Relaxed structures: NaMgSb

In NaMgSb, one Sb atom in 16 was replaced by Si, Sn or Te. All runs used one cell of 48 atoms, in which the atoms and the lattice relaxed.

NaMgSb (P4/nmm), relaxed in r2SCAN (our DFT code):
{"group": "P4/nmm", "origin": 2, "cell": {"a": 4.64, "c": 7.641}, "sites": [["Mg", "2a", 0.25, 0.75, 0], ["Na", "2c", 0.25, 0.25, 0.3589], ["Sb", "2c", 0.25, 0.25, 0.7747]]}

NaMgSb (P4/nmm), relaxed in N12 (VASP):
{"group": "P4/nmm", "origin": 2, "cell": {"a": 4.545, "c": 7.607}, "sites": [["Mg", "2a", 0.25, 0.75, 0], ["Na", "2c", 0.25, 0.25, 0.3397], ["Sb", "2c", 0.25, 0.25, 0.7643]]}

Si substituting for Sb in NaMgSb (P4/nmm), 1 in 16, relaxed in r2SCAN (our DFT code):
{"group": "I4mm", "cell": {"a": 13.055, "c": 15.29}, "sites": [["Mg", "8c", 0.1197, 0.1197, 0.3711], ["Mg", "8c", 0.125, 0.125, 0.876], ["Mg", "16e", 0.1245, 0.3741, 0.3746], ["Na", "2a", 0, 0, 0.065], ["Na", "2a", 0, 0, 0.5527], ["Na", "4b", 0, 0.5, 0.0554], ["Na", "8c", 0.2476, 0.2476, 0.5537], ["Na", "8d", 0, 0.24, 0.196], ["Na", "8d", 0, 0.2521, 0.6953], ["Sb", "2a", 0, 0, 0.7614], ["Sb", "4b", 0, 0.5, 0.2621], ["Sb", "8c", 0.2497, 0.2497, 0.2618], ["Sb", "8d", 0, 0.2499, 0.4881], ["Sb", "8d", 0, 0.2502, 0.9883], ["Si", "2a", 0, 0, 0.2679]]}

Si substituting for Sb in NaMgSb (P4/nmm), 1 in 16, relaxed in PBEsol (our DFT code):
{"group": "I4mm", "cell": {"a": 12.963, "c": 15.265}, "sites": [["Mg", "8c", 0.1199, 0.1199, 0.371], ["Mg", "8c", 0.1249, 0.1249, 0.876], ["Mg", "16e", 0.1246, 0.3742, 0.3746], ["Na", "2a", 0, 0, 0.0648], ["Na", "2a", 0, 0, 0.5521], ["Na", "4b", 0, 0.5, 0.0546], ["Na", "8c", 0.2478, 0.2478, 0.553], ["Na", "8d", 0, 0.2398, 0.1968], ["Na", "8d", 0, 0.252, 0.6959], ["Sb", "2a", 0, 0, 0.7602], ["Sb", "4b", 0, 0.5, 0.2608], ["Sb", "8c", 0.2499, 0.2499, 0.2605], ["Sb", "8d", 0, 0.2498, 0.4892], ["Sb", "8d", 0, 0.2503, 0.9896], ["Si", "2a", 0, 0, 0.2667]]}

Si substituting for Sb in NaMgSb (P4/nmm), 1 in 16, relaxed in N12 (VASP):
{"group": "I4mm", "cell": {"a": 12.778, "c": 15.213}, "sites": [["Mg", "8c", 0.1202, 0.1202, 0.3711], ["Mg", "8c", 0.1245, 0.1245, 0.8757], ["Mg", "16e", 0.1247, 0.3743, 0.3745], ["Na", "2a", 0, 0, 0.0598], ["Na", "2a", 0, 0, 0.5433], ["Na", "4b", 0, 0.5, 0.0459], ["Na", "8c", 0.2487, 0.2487, 0.5443], ["Na", "8d", 0, 0.2379, 0.2054], ["Na", "8d", 0, 0.2511, 0.704], ["Sb", "2a", 0, 0, 0.7556], ["Sb", "4b", 0, 0.5, 0.2564], ["Sb", "8c", 0.2497, 0.2497, 0.7564], ["Sb", "8d", 0, 0.2499, 0.9936], ["Sb", "8d", 0, 0.2502, 0.4931], ["Si", "2a", 0, 0, 0.2661]]}

Sn substituting for Sb in NaMgSb (P4/nmm), 1 in 16, relaxed in r2SCAN (our DFT code):
{"group": "I4mm", "cell": {"a": 13.092, "c": 15.359}, "sites": [["Mg", "8c", 0.1229, 0.1229, 0.3751], ["Mg", "8c", 0.1251, 0.1251, 0.8755], ["Mg", "16e", 0.1246, 0.3747, 0.3748], ["Na", "2a", 0, 0, 0.0539], ["Na", "2a", 0, 0, 0.5535], ["Na", "4b", 0, 0.5, 0.0554], ["Na", "8c", 0.2493, 0.2493, 0.5547], ["Na", "8d", 0, 0.2462, 0.1948], ["Na", "8d", 0, 0.2518, 0.6958], ["Sb", "2a", 0, 0, 0.7619], ["Sb", "4b", 0, 0.5, 0.2624], ["Sb", "8c", 0.25, 0.25, 0.2626], ["Sb", "8d", 0, 0.2503, 0.9873], ["Sb", "8d", 0, 0.2513, 0.489], ["Sn", "2a", 0, 0, 0.2574]]}

Sn substituting for Sb in NaMgSb (P4/nmm), 1 in 16, relaxed in PBEsol (our DFT code):
{"group": "I4mm", "cell": {"a": 12.999, "c": 15.332}, "sites": [["Mg", "8c", 0.1229, 0.1229, 0.375], ["Mg", "8c", 0.1251, 0.1251, 0.8755], ["Mg", "16e", 0.1246, 0.3747, 0.3748], ["Na", "2a", 0, 0, 0.0532], ["Na", "2a", 0, 0, 0.5529], ["Na", "4b", 0, 0.5, 0.0547], ["Na", "8c", 0.2494, 0.2494, 0.554], ["Na", "8d", 0, 0.2468, 0.1956], ["Na", "8d", 0, 0.2518, 0.6966], ["Sb", "2a", 0, 0, 0.7607], ["Sb", "4b", 0, 0.5, 0.2611], ["Sb", "8c", 0.25, 0.25, 0.2614], ["Sb", "8d", 0, 0.2503, 0.9886], ["Sb", "8d", 0, 0.2513, 0.4902], ["Sn", "2a", 0, 0, 0.2561]]}

Sn substituting for Sb in NaMgSb (P4/nmm), 1 in 16, relaxed in N12 (VASP):
{"group": "I4mm", "cell": {"a": 12.827, "c": 15.284}, "sites": [["Mg", "8c", 0.1234, 0.1234, 0.375], ["Mg", "8c", 0.125, 0.125, 0.8754], ["Mg", "16e", 0.1247, 0.3748, 0.3749], ["Na", "2a", 0, 0, 0.0451], ["Na", "2a", 0, 0, 0.5439], ["Na", "4b", 0, 0.5, 0.0459], ["Na", "8c", 0.2497, 0.2497, 0.5452], ["Na", "8d", 0, 0.2489, 0.2044], ["Na", "8d", 0, 0.2513, 0.7051], ["Sb", "2a", 0, 0, 0.7566], ["Sb", "4b", 0, 0.5, 0.2573], ["Sb", "8c", 0.2498, 0.2498, 0.7574], ["Sb", "8d", 0, 0.2501, 0.9927], ["Sb", "8d", 0, 0.2514, 0.4941], ["Sn", "2a", 0, 0, 0.2517]]}

Te substituting for Sb in NaMgSb (P4/nmm), 1 in 16, relaxed in r2SCAN (our DFT code):
{"group": "I4mm", "cell": {"a": 13.124, "c": 15.306}, "sites": [["Mg", "8c", 0.1252, 0.1252, 0.8742], ["Mg", "8c", 0.1287, 0.1287, 0.379], ["Mg", "16e", 0.1243, 0.3749, 0.8747], ["Na", "2a", 0, 0, 0.0512], ["Na", "2a", 0, 0, 0.5559], ["Na", "4b", 0, 0.5, 0.0531], ["Na", "8c", 0.2478, 0.2478, 0.0547], ["Na", "8d", 0, 0.2494, 0.6954], ["Na", "8d", 0, 0.2602, 0.1947], ["Sb", "2a", 0, 0, 0.7616], ["Sb", "4b", 0, 0.5, 0.2614], ["Sb", "8c", 0.2485, 0.2485, 0.2613], ["Sb", "8d", 0, 0.2496, 0.988], ["Sb", "8d", 0, 0.2498, 0.4877], ["Te", "2a", 0, 0, 0.265]]}

Te substituting for Sb in NaMgSb (P4/nmm), 1 in 16, relaxed in PBEsol (our DFT code):
{"group": "I4mm", "cell": {"a": 13.048, "c": 15.288}, "sites": [["Mg", "8c", 0.1254, 0.1254, 0.8746], ["Mg", "8c", 0.1285, 0.1285, 0.3786], ["Mg", "16e", 0.1244, 0.3748, 0.8747], ["Na", "2a", 0, 0, 0.0504], ["Na", "2a", 0, 0, 0.5551], ["Na", "4b", 0, 0.5, 0.0525], ["Na", "8c", 0.2481, 0.2481, 0.0539], ["Na", "8d", 0, 0.2496, 0.6961], ["Na", "8d", 0, 0.2591, 0.1954], ["Sb", "2a", 0, 0, 0.7608], ["Sb", "4b", 0, 0.5, 0.2604], ["Sb", "8c", 0.2486, 0.2486, 0.2601], ["Sb", "8d", 0, 0.2497, 0.9891], ["Sb", "8d", 0, 0.2497, 0.4888], ["Te", "2a", 0, 0, 0.2639]]}

Te substituting for Sb in NaMgSb (P4/nmm), 1 in 16, relaxed in N12 (VASP):
{"group": "I4mm", "cell": {"a": 12.856, "c": 15.23}, "sites": [["Mg", "8c", 0.1254, 0.1254, 0.875], ["Mg", "8c", 0.1288, 0.1288, 0.3779], ["Mg", "16e", 0.1241, 0.3751, 0.8745], ["Na", "2a", 0, 0, 0.0421], ["Na", "2a", 0, 0, 0.5472], ["Na", "4b", 0, 0.5, 0.0446], ["Na", "8c", 0.249, 0.249, 0.0454], ["Na", "8d", 0, 0.2496, 0.7049], ["Na", "8d", 0, 0.2551, 0.204], ["Sb", "2a", 0, 0, 0.7571], ["Sb", "4b", 0, 0.5, 0.2559], ["Sb", "8c", 0.2489, 0.2489, 0.256], ["Sb", "8d", 0, 0.2494, 0.4927], ["Sb", "8d", 0, 0.2501, 0.9934], ["Te", "2a", 0, 0, 0.2598]]}

Te substituting for Sb in NaMgSb (P4/nmm), 1 in 16, relaxed in HSE06 (VASP):
{"group": "I4mm", "cell": {"a": 13.093, "c": 15.325}, "sites": [["Mg", "8c", 0.1253, 0.1253, 0.8743], ["Mg", "8c", 0.1286, 0.1286, 0.379], ["Mg", "16e", 0.1243, 0.3748, 0.8748], ["Na", "2a", 0, 0, 0.0508], ["Na", "2a", 0, 0, 0.5556], ["Na", "4b", 0, 0.5, 0.0528], ["Na", "8c", 0.2479, 0.2479, 0.0543], ["Na", "8d", 0, 0.2493, 0.6957], ["Na", "8d", 0, 0.2604, 0.1949], ["Sb", "2a", 0, 0, 0.7617], ["Sb", "4b", 0, 0.5, 0.2614], ["Sb", "8c", 0.2486, 0.2486, 0.261], ["Sb", "8d", 0, 0.2496, 0.988], ["Sb", "8d", 0, 0.2499, 0.4878], ["Te", "2a", 0, 0, 0.2653]]}
